Relaxed structures: Mn2Ni2N

Hydrostatic pressure was applied to Mn2Ni2N. The atoms and the lattice relaxed at each pressure.

Mn2Ni2N (Cmmm), at 3 GPa, spin-polarized, relaxed in PBE (VASP):
{"group": "Cmmm", "cell": {"a": 6.041, "b": 6.352, "c": 2.747}, "sites": [["Mn", "4g", 0.2235, 0, 0], ["N", "2d", 0, 0, 0.5], ["Ni", "4j", 0, 0.3026, 0.5]]}

Mn2Ni2N (Cmmm), at 6 GPa, spin-polarized, relaxed in PBE (VASP):
{"group": "Cmmm", "cell": {"a": 6.004, "b": 6.327, "c": 2.734}, "sites": [["Mn", "4g", 0.224, 0, 0], ["N", "2d", 0, 0, 0.5], ["Ni", "4j", 0, 0.3025, 0.5]]}

Mn2Ni2N (Cmmm), at 12 GPa, spin-polarized, relaxed in PBE (VASP):
{"group": "Cmmm", "cell": {"a": 5.937, "b": 6.282, "c": 2.711}, "sites": [["Mn", "4g", 0.225, 0, 0], ["N", "2d", 0, 0, 0.5], ["Ni", "4j", 0, 0.3023, 0.5]]}
